Relaxed structures: VW2

Films of VW2 with (001) faces were cut to different thicknesses. Each has the bulk's composition, and bare surfaces. The in-plane lattice was held at the bulk's, and all atoms relaxed.

VW2 (I4/mmm), relaxed in r2SCAN+rVV10+SOC (our DFT code):
{"group": "I4/mmm", "cell": {"a": 3.097, "c": 9.269}, "sites": [["V", "2a", 0, 0, 0], ["W", "4e", 0, 0, 0.3356]]}

The (001) surface of VW2 (I4/mmm), 4.6 Å film, relaxed in r2SCAN (our DFT code):
3
Lattice="3.1059 0 0 0 3.1059 0 0 0 16.0377" pbc="T T F"
W 0 0 6.767
V 1.553 1.553 8.019
W 0 0 9.271

The (001) surface of VW2 (I4/mmm), 4.6 Å film, relaxed in PBEsol (our DFT code):
3
Lattice="3.0895 0 0 0 3.0895 0 0 0 16.0377" pbc="T T F"
W 0 0 6.75
V 1.545 1.545 8.019
W 0 0 9.288

The (001) surface of VW2 (I4/mmm), 4.6 Å film, relaxed in r2SCAN+rVV10+SOC (our DFT code):
3
Lattice="3.0971 0 0 0 3.0971 0 0 0 16.0377" pbc="T T F"
W 0 0 6.75
V 1.549 1.549 8.019
W 0 0 9.288

The (001) surface of VW2 (I4/mmm), 4.6 Å film, relaxed in LDA (SIESTA):
3
Lattice="3.0733 0 0 0 3.0733 0 0 0 16.0377" pbc="T T F"
W 0 0 6.755
V 1.537 1.537 8.019
W 0 0 9.282

The (001) surface of VW2 (I4/mmm), 9.2 Å film, relaxed in r2SCAN (our DFT code):
6
Lattice="3.1059 0 0 0 3.1059 0 0 0 20.6573" pbc="T T F"
W 0 0 6.67
V 1.553 1.553 7.99
W 0 0 9.54
W 1.553 1.553 11.118
V 0 0 12.668
W 1.553 1.553 13.987

The (001) surface of VW2 (I4/mmm), 9.2 Å film, relaxed in PBEsol (our DFT code):
6
Lattice="3.0895 0 0 0 3.0895 0 0 0 20.6573" pbc="T T F"
W 0 0 6.667
V 1.545 1.545 8.003
W 0 0 9.526
W 1.545 1.545 11.132
V 0 0 12.655
W 1.545 1.545 13.99

The (001) surface of VW2 (I4/mmm), 9.2 Å film, relaxed in r2SCAN+rVV10+SOC (our DFT code):
6
Lattice="3.0971 0 0 0 3.0971 0 0 0 20.6573" pbc="T T F"
W 0 0 6.655
V 1.549 1.549 7.992
W 0 0 9.534
W 1.549 1.549 11.124
V 0 0 12.666
W 1.549 1.549 14.002

The (001) surface of VW2 (I4/mmm), 9.2 Å film, relaxed in LDA (SIESTA):
6
Lattice="3.0733 0 0 0 3.0733 0 0 0 20.6573" pbc="T T F"
W 0 0 6.687
V 1.537 1.537 8.011
W 0 0 9.533
W 1.537 1.537 11.125
V 0 0 12.646
W 1.537 1.537 13.97

The (001) surface of VW2 (I4/mmm), 13.9 Å film, relaxed in r2SCAN (our DFT code):
9
Lattice="3.1059 0 0 0 3.1059 0 0 0 25.2769" pbc="T T F"
W 0 0 6.645
V 1.553 1.553 7.973
W 0 0 9.543
W 1.553 1.553 11.12
V 0 0 12.638
W 1.553 1.553 14.157
W 0 0 15.734
V 1.553 1.553 17.304
W 0 0 18.632

The (001) surface of VW2 (I4/mmm), 13.9 Å film, relaxed in PBEsol (our DFT code):
9
Lattice="3.0895 0 0 0 3.0895 0 0 0 25.2769" pbc="T T F"
W 0 0 6.666
V 1.545 1.545 7.998
W 0 0 9.552
W 1.545 1.545 11.132
V 0 0 12.638
W 1.545 1.545 14.145
W 0 0 15.724
V 1.545 1.545 17.279
W 0 0 18.611

The (001) surface of VW2 (I4/mmm), 13.9 Å film, relaxed in r2SCAN+rVV10+SOC (our DFT code):
9
Lattice="3.0971 0 0 0 3.0971 0 0 0 25.2769" pbc="T T F"
W 0 0 6.647
V 1.549 1.549 7.98
W 0 0 9.543
W 1.549 1.549 11.123
V 0 0 12.638
W 1.549 1.549 14.154
W 0 0 15.734
V 1.549 1.549 17.297
W 0 0 18.63

The (001) surface of VW2 (I4/mmm), 13.9 Å film, relaxed in LDA (SIESTA):
9
Lattice="3.0733 0 0 0 3.0733 0 0 0 25.2769" pbc="T T F"
W 0 0 6.696
V 1.537 1.537 8.019
W 0 0 9.567
W 1.537 1.537 11.14
V 0 0 12.638
W 1.537 1.537 14.137
W 0 0 15.71
V 1.537 1.537 17.258
W 0 0 18.581

The (001) surface of VW2 (I4/mmm), 18.5 Å film, relaxed in r2SCAN (our DFT code):
12
Lattice="3.1059 0 0 0 3.1059 0 0 0 29.8965" pbc="T T F"
W 0 0 6.623
V 1.553 1.553 7.96
W 0 0 9.523
W 1.553 1.553 11.109
V 0 0 12.619
W 1.553 1.553 14.16
W 0 0 15.737
V 1.553 1.553 17.278
W 0 0 18.788
W 1.553 1.553 20.373
V 0 0 21.937
W 1.553 1.553 23.273

The (001) surface of VW2 (I4/mmm), 18.5 Å film, relaxed in PBEsol (our DFT code):
12
Lattice="3.0895 0 0 0 3.0895 0 0 0 29.8965" pbc="T T F"
W 0 0 6.655
V 1.545 1.545 7.995
W 0 0 9.543
W 1.545 1.545 11.133
V 0 0 12.629
W 1.545 1.545 14.16
W 0 0 15.736
V 1.545 1.545 17.267
W 0 0 18.763
W 1.545 1.545 20.353
V 0 0 21.901
W 1.545 1.545 23.241

The (001) surface of VW2 (I4/mmm), 18.5 Å film, relaxed in r2SCAN+rVV10+SOC (our DFT code):
12
Lattice="3.0971 0 0 0 3.0971 0 0 0 29.8965" pbc="T T F"
W 0 0 6.632
V 1.549 1.549 7.972
W 0 0 9.53
W 1.549 1.549 11.117
V 0 0 12.625
W 1.549 1.549 14.159
W 0 0 15.738
V 1.549 1.549 17.272
W 0 0 18.78
W 1.549 1.549 20.367
V 0 0 21.924
W 1.549 1.549 23.264

The (001) surface of VW2 (I4/mmm), 18.5 Å film, relaxed in LDA (SIESTA):
12
Lattice="3.0733 0 0 0 3.0733 0 0 0 29.8965" pbc="T T F"
W 0 0 6.696
V 1.537 1.537 8.026
W 0 0 9.567
W 1.537 1.537 11.152
V 0 0 12.64
W 1.537 1.537 14.163
W 0 0 15.733
V 1.537 1.537 17.257
W 0 0 18.745
W 1.537 1.537 20.329
V 0 0 21.871
W 1.537 1.537 23.2
